LiGeP (P3m1)

This crystal was derived from NaGeP (P3m1) by replacing Na by Li.

Method
r2SCAN: meta-GGA DFT (VASP), gave the structure
G0W0@HSE06: many-body GW (VASP), at the r2SCAN geometry

Computing times, on virtual CPUs of a shared Intel Xeon server
Method | k-points | One run
r2SCAN (VASP) | 9×9×5 | not given
SCAN (GPAW) | 9×9×5 | 57 s on 2 CPUs
M06-2X (VASP) | 5×5×3 | not given
HSE06 (VASP) | 5×5×3 | not given
G0W0@HSE06 (VASP) | 4×4×2 | not given
QSGW (VASP) | 4×4×2 | not given
RPA@r2SCAN (VASP) | n/a | not given
One run is the wall time to compute the 3-atom cell from scratch, at fixed geometry with those k-points, plus any analysis of its bands, orbitals and charges, which differs between methods. The RPA's time for a cell covers about twenty starts of its program, on the primitive cell and several k-meshes, which count as one run.

The G0W0@HSE06 k-mesh misses a band edge, which was reached by a step of 0.18 eV along the r2SCAN bands. The formation energy's elemental references include orthorhombic P. A mobility here is the drift mobility that phonons alone allow, with no impurities, defects or alloy disorder; a Hall mobility can be 0.6 to 2 times that. It is from the Boltzmann equation at the r2SCAN geometry, with bands fitted to a separate HSE06 run and spin–orbit coupling added. The phonons and couplings are PBEsol's, as the program for them takes no meta-GGA. The phonons are adjusted to match the speeds of sound and zone-centre vibrations of r2SCAN (VASP), and PBEsol's permittivity is lowered by a rule tuned to measured ones. In tests with r2SCAN the mobility was 0.7 to 1.2 times the highest measured one for the purest crystals (Si, Ge, GaAs and InP). Across 33 crystals this ratio was typically 1.3, as it was with PBEsol, and between 0.8 and 5 in four cases out of five. A change of under about 10% can be numerical.

Properties
Method | Band gap (eV) | Formation energy (eV/atom) | Volume per atom (Å³) | Electron mobility at 300 K (mean over directions), in cm²/(V s)
r2SCAN | 0.76 | −0.345 | 18.97 | 79
G0W0@HSE06 | 1.11 | n/a | n/a | n/a

In r2SCAN the gap is indirect; the valence edge is mainly P p and Ge p. QSGW tends to overestimate gaps. The self-consistent QSGW in the program VASP gives a band gap of 1.15 eV. M06-2X typically makes a semiconductor's gap 2.3 eV too wide. The hybrid M06-2X in the program VASP disagrees on the band gap, giving 3.19 eV. All-electron LDA (VWN) in the program FLEUR disagrees on the band gap, giving 0.37 eV.

Stability
At 0 K, r2SCAN finds no imaginary vibration at the zone centre. The RPA's numerical error is about 5 meV per atom in a crystal with a clear gap and 15 in one without, or at times three times that, so it doesn't resolve smaller differences. In RPA@r2SCAN (VASP), at the r2SCAN geometry, this crystal's formation energy from the elements is −0.324 eV/atom.

Structure
Trigonal, P3m1 (No. 156), with a = 3.563 Å, c = 5.174 Å
Li 1a (0, 0, 0.988)
P 1c (2/3, 1/3, 0.652)
Ge 1b (1/3, 2/3, 0.418)